Crystal record: CuGaSi (P-43m)

CuGaSi was modelled from AgGaSi (F-43m; itself made from Mg2Si by substitution) by replacing Ag by Cu, then rearranging the Ga and Cu atoms into a pattern of space group P-43m.

VASP relaxed the cell in PBE, with PBE PAW potentials (Si, Cu, Ga_d), a 500 eV cutoff, Gaussian smearing of 0.1 eV. A copy was also relaxed with the machine-learned potential PET-OMat-S.

Computing times, on virtual CPUs of a shared server
Method | k-points | One run
PBE (VASP) | 6×6×6 | not given
r2SCAN (GPAW) | 6×6×6 | 4.2 min on 4 CPUs
PET-OMat-S | n/a | under 1 s on 1 CPU
One run is the wall time to compute the 12-atom cell from scratch, at fixed geometry with those k-points, plus any analysis of its bands, orbitals and charges, which differs between methods.

The density of states is a broadened average over interpolated bands, and can be 20% or more from the value at the Fermi level itself.

Property | Method and value
Formation energy (eV/atom) | PBE gives 0.092, PET-OMat-S gives 0.102
Volume per atom (Å³) | PBE gives 16.34, PET-OMat-S gives 16.14
Bulk modulus (GPa) | PET-OMat-S gives 85
Density of states within 0.4 eV of E_F (states/eV per atom) | PBE gives 0.28

It has no band gap in PBE.

At 0 K, PET-OMat-S finds it unstable, with imaginary vibration at the zone centre (down to 49i cm⁻¹). In PBE another ordering, of space group P4/nmm, lies 9 meV/atom lower.

The crystal is cubic, P-43m (No. 215), with a = 5.810 Å. Its sites are Si 4e (0.263, 0.263, 0.737); Ga 3d (0, 0, 1/2), 1a (0, 0, 0); Cu 1b (1/2, 1/2, 1/2), 3c (0, 1/2, 1/2).